Relaxed structures: La3Pd2Si2N3

In La3Pd2Si2N3, one Si atom in 10 was replaced by Al or Ga. All runs used one cell of 50 atoms, in which the atoms and the lattice relaxed.

La3Pd2Si2N3 (I4/mmm), relaxed in r2SCAN+SOC:
{"group": "I4/mmm", "cell": {"a": 3.909, "c": 22.46}, "sites": [["La", "2a", 0, 0, 0], ["La", "4e", 0, 0, 0.3864], ["N", "2b", 0, 0, 0.5], ["N", "4e", 0, 0, 0.1096], ["Pd", "4d", 0, 0.5, 0.25], ["Si", "4e", 0, 0, 0.1869]]}

La3Pd2Si2N3 (I4/mmm), relaxed in HSEsol:
{"group": "I4/mmm", "cell": {"a": 3.855, "c": 22.348}, "sites": [["La", "2a", 0, 0, 0], ["La", "4e", 0, 0, 0.3866], ["N", "2b", 0, 0, 0.5], ["N", "4e", 0, 0, 0.1094], ["Pd", "4d", 0, 0.5, 0.25], ["Si", "4e", 0, 0, 0.1865]]}

La3Pd2Si2N3 (I4/mmm), relaxed in HSE06:
{"group": "I4/mmm", "cell": {"a": 3.891, "c": 22.425}, "sites": [["La", "2a", 0, 0, 0], ["La", "4e", 0, 0, 0.3865], ["N", "2b", 0, 0, 0.5], ["N", "4e", 0, 0, 0.1095], ["Pd", "4d", 0, 0.5, 0.25], ["Si", "4e", 0, 0, 0.1866]]}

Al substituting for Si in La3Pd2Si2N3 (I4/mmm), 1 in 10, relaxed in r2SCAN:
{"group": "I4", "cell": {"a": 8.732, "c": 22.574}, "sites": [["Al", "2a", 0, 0, 0.4122], ["La", "2a", 0, 0, 0.2142], ["La", "2a", 0, 0, 0.6007], ["La", "2a", 0, 0, 0.9861], ["La", "8c", 0.0993, 0.7011, 0.1001], ["La", "8c", 0.0998, 0.7002, 0.4879], ["La", "8c", 0.1003, 0.7002, 0.7131], ["N", "2a", 0, 0, 0.1001], ["N", "2a", 0, 0, 0.4936], ["N", "2a", 0, 0, 0.7109], ["N", "8c", 0.1001, 0.6975, 0.2093], ["N", "8c", 0.1002, 0.7004, 0.9906], ["N", "8c", 0.101, 0.6993, 0.6003], ["Pd", "4b", 0, 0.5, 0.3504], ["Pd", "8c", 0.0984, 0.2009, 0.8506], ["Pd", "8c", 0.102, 0.2027, 0.347], ["Si", "2a", 0, 0, 0.7878], ["Si", "8c", 0.1003, 0.6985, 0.2862], ["Si", "8c", 0.1032, 0.699, 0.9135]]}

Al substituting for Si in La3Pd2Si2N3 (I4/mmm), 1 in 10, relaxed in PBEsol:
{"group": "I4", "cell": {"a": 8.628, "c": 22.534}, "sites": [["Al", "2a", 0, 0, 0.4131], ["La", "2a", 0, 0, 0.2135], ["La", "2a", 0, 0, 0.6009], ["La", "2a", 0, 0, 0.9868], ["La", "8c", 0.0993, 0.7009, 0.1001], ["La", "8c", 0.0998, 0.7001, 0.4885], ["La", "8c", 0.1004, 0.7002, 0.7125], ["N", "2a", 0, 0, 0.1], ["N", "2a", 0, 0, 0.4946], ["N", "2a", 0, 0, 0.7103], ["N", "8c", 0.1, 0.6975, 0.2085], ["N", "8c", 0.1004, 0.7004, 0.9912], ["N", "8c", 0.1009, 0.6993, 0.6003], ["Pd", "4b", 0, 0.5, 0.3504], ["Pd", "8c", 0.0983, 0.2009, 0.8507], ["Pd", "8c", 0.1019, 0.2023, 0.3468], ["Si", "2a", 0, 0, 0.7873], ["Si", "8c", 0.1004, 0.698, 0.2856], ["Si", "8c", 0.1035, 0.6988, 0.914]]}

Al substituting for Si in La3Pd2Si2N3 (I4/mmm), 1 in 10, relaxed in r2SCAN+SOC:
{"group": "I4", "cell": {"a": 8.731, "c": 22.571}, "sites": [["Al", "2a", 0, 0, 0.4122], ["La", "2a", 0, 0, 0.2142], ["La", "2a", 0, 0, 0.6007], ["La", "2a", 0, 0, 0.9861], ["La", "8c", 0.0993, 0.701, 0.1001], ["La", "8c", 0.0998, 0.7002, 0.4878], ["La", "8c", 0.1003, 0.7002, 0.7131], ["N", "2a", 0, 0, 0.1001], ["N", "2a", 0, 0, 0.4936], ["N", "2a", 0, 0, 0.7109], ["N", "8c", 0.1001, 0.6975, 0.2093], ["N", "8c", 0.1002, 0.7004, 0.9906], ["N", "8c", 0.101, 0.6993, 0.6002], ["Pd", "4b", 0, 0.5, 0.3503], ["Pd", "8c", 0.0984, 0.2009, 0.8506], ["Pd", "8c", 0.102, 0.2027, 0.347], ["Si", "2a", 0, 0, 0.7878], ["Si", "8c", 0.1003, 0.6985, 0.2862], ["Si", "8c", 0.1031, 0.699, 0.9135]]}

Al substituting for Si in La3Pd2Si2N3 (I4/mmm), 1 in 10, relaxed in HSE06:
{"group": "I4", "cell": {"a": 8.691, "c": 22.543}, "sites": [["Al", "2a", 0, 0, 0.4126], ["La", "2a", 0, 0, 0.2142], ["La", "2a", 0, 0, 0.6007], ["La", "2a", 0, 0, 0.9863], ["La", "8c", 0.0993, 0.7011, 0.1001], ["La", "8c", 0.0999, 0.7002, 0.488], ["La", "8c", 0.1004, 0.7002, 0.713], ["N", "2a", 0, 0, 0.1], ["N", "2a", 0, 0, 0.4938], ["N", "2a", 0, 0, 0.7108], ["N", "8c", 0.1001, 0.6975, 0.2091], ["N", "8c", 0.1002, 0.7005, 0.9907], ["N", "8c", 0.1011, 0.6994, 0.6002], ["Pd", "4b", 0, 0.5, 0.3504], ["Pd", "8c", 0.0982, 0.2009, 0.8506], ["Pd", "8c", 0.102, 0.2027, 0.3469], ["Si", "2a", 0, 0, 0.7874], ["Si", "8c", 0.1003, 0.6985, 0.2858], ["Si", "8c", 0.1033, 0.6989, 0.9138]]}

Ga substituting for Si in La3Pd2Si2N3 (I4/mmm), 1 in 10, relaxed in r2SCAN:
{"group": "I4", "cell": {"a": 8.729, "c": 22.603}, "sites": [["Ga", "2a", 0, 0, 0.4128], ["La", "2a", 0, 0, 0.2137], ["La", "2a", 0, 0, 0.6014], ["La", "2a", 0, 0, 0.986], ["La", "8c", 0.0989, 0.7008, 0.1001], ["La", "8c", 0.0994, 0.7013, 0.488], ["La", "8c", 0.1004, 0.7001, 0.7131], ["N", "2a", 0, 0, 0.0999], ["N", "2a", 0, 0, 0.4969], ["N", "2a", 0, 0, 0.7114], ["N", "8c", 0.1003, 0.6973, 0.2091], ["N", "8c", 0.1007, 0.6996, 0.9903], ["N", "8c", 0.1012, 0.6982, 0.6003], ["Pd", "4b", 0, 0.5, 0.3503], ["Pd", "8c", 0.0987, 0.2008, 0.8507], ["Pd", "8c", 0.102, 0.2031, 0.3463], ["Si", "2a", 0, 0, 0.788], ["Si", "8c", 0.1004, 0.6984, 0.286], ["Si", "8c", 0.1026, 0.6989, 0.9134]]}

Ga substituting for Si in La3Pd2Si2N3 (I4/mmm), 1 in 10, relaxed in PBEsol:
{"group": "I4", "cell": {"a": 8.626, "c": 22.557}, "sites": [["Ga", "2a", 0, 0, 0.4138], ["La", "2a", 0, 0, 0.213], ["La", "2a", 0, 0, 0.6016], ["La", "2a", 0, 0, 0.9867], ["La", "8c", 0.099, 0.7007, 0.1], ["La", "8c", 0.0995, 0.701, 0.4887], ["La", "8c", 0.1005, 0.7001, 0.7126], ["N", "2a", 0, 0, 0.0998], ["N", "2a", 0, 0, 0.4976], ["N", "2a", 0, 0, 0.7107], ["N", "8c", 0.1002, 0.6975, 0.2084], ["N", "8c", 0.1008, 0.6996, 0.991], ["N", "8c", 0.1011, 0.6983, 0.6003], ["Pd", "4b", 0, 0.5, 0.3503], ["Pd", "8c", 0.0986, 0.2008, 0.8507], ["Pd", "8c", 0.1018, 0.2025, 0.3462], ["Si", "2a", 0, 0, 0.7875], ["Si", "8c", 0.1005, 0.6979, 0.2854], ["Si", "8c", 0.103, 0.6987, 0.9138]]}

Ga substituting for Si in La3Pd2Si2N3 (I4/mmm), 1 in 10, relaxed in r2SCAN+SOC:
{"group": "I4", "cell": {"a": 8.728, "c": 22.6}, "sites": [["Ga", "2a", 0, 0, 0.2128], ["La", "2a", 0, 0, 0.0137], ["La", "2a", 0, 0, 0.4014], ["La", "2a", 0, 0, 0.786], ["La", "8c", 0.0989, 0.7007, 0.9001], ["La", "8c", 0.0994, 0.7013, 0.288], ["La", "8c", 0.1004, 0.7001, 0.5132], ["N", "2a", 0, 0, 0.2969], ["N", "2a", 0, 0, 0.5113], ["N", "2a", 0, 0, 0.8999], ["N", "8c", 0.1003, 0.6973, 0.0091], ["N", "8c", 0.1007, 0.6996, 0.7903], ["N", "8c", 0.1012, 0.6982, 0.4003], ["Pd", "4b", 0, 0.5, 0.1503], ["Pd", "8c", 0.0987, 0.2008, 0.6506], ["Pd", "8c", 0.102, 0.2031, 0.1463], ["Si", "2a", 0, 0, 0.588], ["Si", "8c", 0.1004, 0.6984, 0.086], ["Si", "8c", 0.1026, 0.6989, 0.7134]]}

Ga substituting for Si in La3Pd2Si2N3 (I4/mmm), 1 in 10, relaxed in HSEsol:
{"group": "I4", "cell": {"a": 8.609, "c": 22.486}, "sites": [["Ga", "2a", 0, 0, 0.2134], ["La", "2a", 0, 0, 0.0135], ["La", "2a", 0, 0, 0.4015], ["La", "2a", 0, 0, 0.7862], ["La", "8c", 0.099, 0.7008, 0.9001], ["La", "8c", 0.0995, 0.7011, 0.2883], ["La", "8c", 0.1005, 0.7, 0.5129], ["N", "2a", 0, 0, 0.297], ["N", "2a", 0, 0, 0.5112], ["N", "2a", 0, 0, 0.8998], ["N", "8c", 0.1003, 0.6975, 0.009], ["N", "8c", 0.1008, 0.6996, 0.7905], ["N", "8c", 0.1011, 0.6984, 0.4003], ["Pd", "4b", 0, 0.5, 0.1503], ["Pd", "8c", 0.0985, 0.2008, 0.6506], ["Pd", "8c", 0.102, 0.2028, 0.1462], ["Si", "2a", 0, 0, 0.5876], ["Si", "8c", 0.1003, 0.6983, 0.0857], ["Si", "8c", 0.1028, 0.6988, 0.7137]]}

Ga substituting for Si in La3Pd2Si2N3 (I4/mmm), 1 in 10, relaxed in HSE06:
{"group": "I4", "cell": {"a": 8.689, "c": 22.574}, "sites": [["Ga", "2a", 0, 0, 0.2132], ["La", "2a", 0, 0, 0.0137], ["La", "2a", 0, 0, 0.4015], ["La", "2a", 0, 0, 0.7861], ["La", "8c", 0.0989, 0.7009, 0.9001], ["La", "8c", 0.0996, 0.7011, 0.2883], ["La", "8c", 0.1005, 0.7, 0.513], ["N", "2a", 0, 0, 0.2971], ["N", "2a", 0, 0, 0.5112], ["N", "2a", 0, 0, 0.8999], ["N", "8c", 0.1003, 0.6972, 0.009], ["N", "8c", 0.1008, 0.6997, 0.7905], ["N", "8c", 0.1013, 0.6983, 0.4003], ["Pd", "4b", 0, 0.5, 0.1504], ["Pd", "8c", 0.0984, 0.2009, 0.6507], ["Pd", "8c", 0.1022, 0.2032, 0.146], ["Si", "2a", 0, 0, 0.5877], ["Si", "8c", 0.1003, 0.6982, 0.0856], ["Si", "8c", 0.1028, 0.6988, 0.7137]]}
